Relaxed structures: Cs3Au2I

In Cs3Au2I, a fraction x of the Cs atoms was replaced by Rb. Every composition used one cell of 12 atoms with 6 of these sites, and the atoms and the lattice relaxed.

Cs3Au2I (started in Immm), relaxed in MS1 (VASP):
{"group": "C2/m", "cell": {"a": 9.33, "b": 16.133, "c": 5.361, "beta": 125.04}, "sites": [["Au", "4h", 0, 0.1649, 0.5], ["Cs", "2a", 0, 0, 0], ["Cs", "4g", 0, 0.3246, 0], ["I", "2d", 0, 0.5, 0.5]]}

Cs3Au2I (Immm), relaxed in r2SCAN+D3(BJ)-ATM+SOC (our DFT code):
{"group": "Immm", "cell": {"a": 5.207, "b": 7.426, "c": 15.651}, "sites": [["Au", "4j", 0, 0.5, 0.3369], ["Cs", "2a", 0, 0, 0], ["Cs", "4i", 0, 0, 0.322], ["I", "2d", 0, 0.5, 0]]}

Cs3Au2I (Immm), relaxed in rev-vdW-DF2 (CP2K):
{"group": "Immm", "cell": {"a": 5.287, "b": 7.515, "c": 15.859}, "sites": [["Au", "4j", 0, 0.5, 0.3368], ["Cs", "2a", 0, 0, 0], ["Cs", "4i", 0, 0, 0.3243], ["I", "2d", 0, 0.5, 0]]}

Cs5RbAu4I2 (C2/m), relaxed in PBEsol (our DFT code):
{"group": "C2/m", "cell": {"a": 8.884, "b": 15.415, "c": 8.883, "beta": 109.46}, "sites": [["Au", "8j", 0.2471, 0.1609, 0.248], ["Cs", "2d", 0, 0.5, 0.5], ["Cs", "4g", 0, 0.3222, 0], ["Cs", "4h", 0, 0.1788, 0.5], ["I", "4i", 0.2431, 0, 0.755], ["Rb", "2a", 0, 0, 0]]}

Cs5RbAu4I2 (C2/m), relaxed in r2SCAN (our DFT code):
{"group": "C2/m", "cell": {"a": 9.061, "b": 15.712, "c": 9.058, "beta": 109.44}, "sites": [["Au", "8j", 0.2458, 0.1603, 0.2467], ["Cs", "2d", 0, 0.5, 0.5], ["Cs", "4g", 0, 0.3228, 0], ["Cs", "4h", 0, 0.1788, 0.5], ["I", "4i", 0.2423, 0, 0.755], ["Rb", "2a", 0, 0, 0]]}

Cs5RbAu4I2 (C2/m), relaxed in r2SCAN+D3(BJ)-ATM+SOC (our DFT code):
{"group": "C2/m", "cell": {"a": 8.968, "b": 15.537, "c": 8.964, "beta": 109.41}, "sites": [["Au", "8j", 0.2456, 0.1596, 0.2465], ["Cs", "2d", 0, 0.5, 0.5], ["Cs", "4g", 0, 0.3222, 0], ["Cs", "4h", 0, 0.1801, 0.5], ["I", "4i", 0.2419, 0, 0.7545], ["Rb", "2a", 0, 0, 0]]}

Cs3Rb3Au4I2 (C2/m), relaxed in PBEsol (our DFT code):
{"group": "C2/m", "cell": {"a": 8.806, "b": 15.199, "c": 8.797, "beta": 109.78}, "sites": [["Au", "8j", 0.2478, 0.3359, 0.7542], ["Cs", "2a", 0, 0, 0], ["Cs", "4h", 0, 0.176, 0.5], ["I", "4i", 0.2325, 0.5, 0.2454], ["Rb", "2d", 0, 0.5, 0.5], ["Rb", "4g", 0, 0.3232, 0]]}

Cs3Rb3Au4I2 (C2/m), relaxed in r2SCAN (our DFT code):
{"group": "C2/m", "cell": {"a": 8.961, "b": 15.458, "c": 8.944, "beta": 109.73}, "sites": [["Au", "8j", 0.2461, 0.3356, 0.7553], ["Cs", "2a", 0, 0, 0], ["Cs", "4h", 0, 0.1753, 0.5], ["I", "4i", 0.2309, 0.5, 0.2448], ["Rb", "2d", 0, 0.5, 0.5], ["Rb", "4g", 0, 0.3229, 0]]}

Cs3Rb3Au4I2 (C2/m), relaxed in LDA (VASP):
{"group": "C2/m", "cell": {"a": 8.557, "b": 14.75, "c": 8.559, "beta": 109.77}, "sites": [["Au", "8j", 0.2465, 0.3375, 0.7537], ["Cs", "2a", 0, 0, 0], ["Cs", "4h", 0, 0.1766, 0.5], ["I", "4i", 0.2291, 0.5, 0.2424], ["Rb", "2d", 0, 0.5, 0.5], ["Rb", "4g", 0, 0.3198, 0]]}

Cs3Rb3Au4I2 (C2/m), relaxed in MS1 (VASP):
{"group": "C2/m", "cell": {"a": 9.13, "b": 15.771, "c": 9.114, "beta": 109.72}, "sites": [["Au", "8j", 0.2468, 0.3346, 0.7554], ["Cs", "2a", 0, 0, 0], ["Cs", "4h", 0, 0.1744, 0.5], ["I", "4i", 0.2325, 0.5, 0.2464], ["Rb", "2d", 0, 0.5, 0.5], ["Rb", "4g", 0, 0.3254, 0]]}

Cs3Rb3Au4I2 (C2/m), relaxed in r2SCAN+D3(BJ)-ATM+SOC (our DFT code):
{"group": "C2/m", "cell": {"a": 8.872, "b": 15.29, "c": 8.854, "beta": 109.71}, "sites": [["Au", "8j", 0.2459, 0.3363, 0.7548], ["Cs", "2a", 0, 0, 0], ["Cs", "4h", 0, 0.1755, 0.5], ["I", "4i", 0.2301, 0.5, 0.2438], ["Rb", "2d", 0, 0.5, 0.5], ["Rb", "4g", 0, 0.3218, 0]]}

Cs3Rb3Au4I2 (C2/m), relaxed in rev-vdW-DF2 (CP2K):
{"group": "C2/m", "cell": {"a": 8.978, "b": 15.484, "c": 8.961, "beta": 109.58}, "sites": [["Au", "8j", 0.2451, 0.3358, 0.7552], ["Cs", "2a", 0, 0, 0], ["Cs", "4h", 0, 0.1731, 0.5], ["I", "4i", 0.2292, 0.5, 0.2435], ["Rb", "2d", 0, 0.5, 0.5], ["Rb", "4g", 0, 0.3236, 0]]}

CsRb5Au4I2 (C2), relaxed in PBEsol (our DFT code):
{"group": "C2", "cell": {"a": 8.668, "b": 15.011, "c": 8.666, "beta": 109.59}, "sites": [["Au", "4c", 0.2444, 0.1613, 0.2452], ["Au", "4c", 0.2453, 0.3358, 0.7516], ["Cs", "2b", 0, 0.8217, 0.5], ["I", "4c", 0.2449, 0.5039, 0.2455], ["Rb", "2a", 0, 0.3251, 0], ["Rb", "2a", 0, 0.6777, 0], ["Rb", "2a", 0, 0.9985, 0], ["Rb", "2b", 0, 0.1746, 0.5], ["Rb", "2b", 0, 0.5003, 0.5]]}

CsRb5Au4I2 (C2), relaxed in r2SCAN (our DFT code):
{"group": "C2", "cell": {"a": 8.796, "b": 15.226, "c": 8.794, "beta": 109.58}, "sites": [["Au", "4c", 0.2433, 0.1607, 0.2442], ["Au", "4c", 0.2439, 0.3359, 0.7527], ["Cs", "2b", 0, 0.8218, 0.5], ["I", "4c", 0.2444, 0.5043, 0.2452], ["Rb", "2a", 0, 0.3249, 0], ["Rb", "2a", 0, 0.678, 0], ["Rb", "2a", 0, 0.9982, 0], ["Rb", "2b", 0, 0.1748, 0.5], ["Rb", "2b", 0, 0.5004, 0.5]]}

CsRb5Au4I2 (C2), relaxed in r2SCAN+D3(BJ)-ATM+SOC (our DFT code):
{"group": "C2", "cell": {"a": 8.708, "b": 15.067, "c": 8.707, "beta": 109.56}, "sites": [["Au", "4c", 0.2431, 0.1602, 0.2437], ["Au", "4c", 0.2436, 0.3365, 0.7521], ["Cs", "2b", 0, 0.821, 0.5], ["I", "4c", 0.2443, 0.5044, 0.2449], ["Rb", "2a", 0, 0.3245, 0], ["Rb", "2a", 0, 0.679, 0], ["Rb", "2a", 0, 0.9976, 0], ["Rb", "2b", 0, 0.1752, 0.5], ["Rb", "2b", 0, 0.5007, 0.5]]}

Rb3Au2I (Immm), relaxed in HSE06 (our DFT code):
{"group": "Immm", "cell": {"a": 5.122, "b": 7.274, "c": 15.399}, "sites": [["Au", "4j", 0, 0.5, 0.3344], ["I", "2d", 0, 0.5, 0], ["Rb", "2a", 0, 0, 0], ["Rb", "4i", 0, 0, 0.3275]]}

Rb3Au2I (Immm), relaxed in PBEsol (our DFT code):
{"group": "Immm", "cell": {"a": 4.957, "b": 7.056, "c": 14.904}, "sites": [["Au", "4j", 0, 0.5, 0.3358], ["I", "2d", 0, 0.5, 0], ["Rb", "2a", 0, 0, 0], ["Rb", "4i", 0, 0, 0.3245]]}

Rb3Au2I (Immm), relaxed in r2SCAN (our DFT code):
{"group": "Immm", "cell": {"a": 5.024, "b": 7.149, "c": 15.101}, "sites": [["Au", "4j", 0, 0.5, 0.3357], ["I", "2d", 0, 0.5, 0], ["Rb", "2a", 0, 0, 0], ["Rb", "4i", 0, 0, 0.3243]]}

Rb3Au2I (Immm), relaxed in MS1 (VASP):
{"group": "Immm", "cell": {"a": 5.126, "b": 7.289, "c": 15.415}, "sites": [["Au", "4j", 0, 0.5, 0.3347], ["I", "2d", 0, 0.5, 0], ["Rb", "2a", 0, 0, 0], ["Rb", "4i", 0, 0, 0.326]]}

Rb3Au2I (Immm), relaxed in r2SCAN+D3(BJ)-ATM+SOC (our DFT code):
{"group": "Immm", "cell": {"a": 4.976, "b": 7.079, "c": 14.948}, "sites": [["Au", "4j", 0, 0.5, 0.3363], ["I", "2d", 0, 0.5, 0], ["Rb", "2a", 0, 0, 0], ["Rb", "4i", 0, 0, 0.3237]]}

Rb3Au2I (started in Immm), relaxed in rev-vdW-DF2 (CP2K):
{"group": "C2/m", "cell": {"a": 8.751, "b": 15.108, "c": 5.041, "beta": 125.15}, "sites": [["Au", "4h", 0, 0.1639, 0.5], ["I", "2d", 0, 0.5, 0.5], ["Rb", "2a", 0, 0, 0], ["Rb", "4g", 0, 0.3255, 0]]}
